Relaxed structures: Zr2Si

In Zr2Si, every Si atom was replaced by Al or Sn. Each began in the structure of Zr2Si, and the atoms and the lattice relaxed within its symmetry.

Zr2Si (I4/mcm), relaxed in AM05 (VASP):
{"group": "I4/mcm", "cell": {"a": 6.556, "c": 5.256}, "sites": [["Si", "4a", 0, 0, 0.25], ["Zr", "8h", 0.1577, 0.3423, 0.5]]}

Zr2Al (I4/mcm), relaxed in PBEsol (our DFT code):
{"group": "I4/mcm", "cell": {"a": 6.762, "c": 5.35}, "sites": [["Al", "4a", 0, 0, 0.25], ["Zr", "8h", 0.151, 0.349, 0.5]]}

Zr2Al (I4/mcm), relaxed in AM05 (VASP):
{"group": "I4/mcm", "cell": {"a": 6.761, "c": 5.36}, "sites": [["Al", "4a", 0, 0, 0.25], ["Zr", "8h", 0.1511, 0.3489, 0.5]]}

Zr2Al (I4/mcm), relaxed in r2SCAN+SOC (our DFT code):
{"group": "I4/mcm", "cell": {"a": 6.816, "c": 5.429}, "sites": [["Al", "4a", 0, 0, 0.25], ["Zr", "8h", 0.1514, 0.3486, 0.5]]}

Zr2Al (I4/mcm), relaxed in HSE06 (our DFT code):
{"group": "I4/mcm", "cell": {"a": 6.839, "c": 5.382}, "sites": [["Al", "4a", 0, 0, 0.25], ["Zr", "8h", 0.1509, 0.3491, 0.5]]}

Zr2Al (I4/mcm), relaxed in LDA (CP2K):
{"group": "I4/mcm", "cell": {"a": 6.709, "c": 5.259}, "sites": [["Al", "4a", 0, 0, 0.25], ["Zr", "8h", 0.1508, 0.3492, 0.5]]}

Zr2Sn (I4/mcm), relaxed in AM05 (VASP):
{"group": "I4/mcm", "cell": {"a": 6.859, "c": 5.677}, "sites": [["Sn", "4a", 0, 0, 0.25], ["Zr", "8h", 0.1494, 0.3506, 0]]}

Zr2Sn (I4/mcm), relaxed in MS0 (VASP):
{"group": "I4/mcm", "cell": {"a": 6.914, "c": 5.684}, "sites": [["Sn", "4a", 0, 0, 0.25], ["Zr", "8h", 0.15, 0.35, 0]]}

Zr2Sn (I4/mcm), relaxed in HSE06 (our DFT code):
{"group": "I4/mcm", "cell": {"a": 6.933, "c": 5.668}, "sites": [["Sn", "4a", 0, 0, 0.25], ["Zr", "8h", 0.1497, 0.3503, 0]]}

Zr2Sn (I4/mcm), relaxed in LDA (CP2K):
{"group": "I4/mcm", "cell": {"a": 6.786, "c": 5.628}, "sites": [["Sn", "4a", 0, 0, 0.25], ["Zr", "8h", 0.1486, 0.3514, 0]]}

Zr2Al (I4/mcm), held on the lattice of Zr2Si, relaxed in r2SCAN (our DFT code):
{"group": "I4/mcm", "cell": {"a": 6.632, "c": 5.293}, "sites": [["Al", "4a", 0, 0, 0.25], ["Zr", "8h", 0.1503, 0.3497, 0.5]]}

Zr2Al (I4/mcm), held on the lattice of Zr2Si, relaxed in PBEsol (our DFT code):
{"group": "I4/mcm", "cell": {"a": 6.556, "c": 5.262}, "sites": [["Al", "4a", 0, 0, 0.25], ["Zr", "8h", 0.1498, 0.3502, 0.5]]}

Zr2Al (I4/mcm), held on the lattice of Zr2Si, relaxed in AM05 (VASP):
{"group": "I4/mcm", "cell": {"a": 6.556, "c": 5.256}, "sites": [["Al", "4a", 0, 0, 0.25], ["Zr", "8h", 0.15, 0.35, 0.5]]}

Zr2Al (I4/mcm), held on the lattice of Zr2Si, relaxed in r2SCAN+SOC (our DFT code):
{"group": "I4/mcm", "cell": {"a": 6.633, "c": 5.291}, "sites": [["Al", "4a", 0, 0, 0.25], ["Zr", "8h", 0.1502, 0.3498, 0.5]]}

Zr2Al (I4/mcm), held on the lattice of Zr2Si, relaxed in HSE06 (our DFT code):
{"group": "I4/mcm", "cell": {"a": 6.613, "c": 5.285}, "sites": [["Al", "4a", 0, 0, 0.25], ["Zr", "8h", 0.1498, 0.3502, 0.5]]}
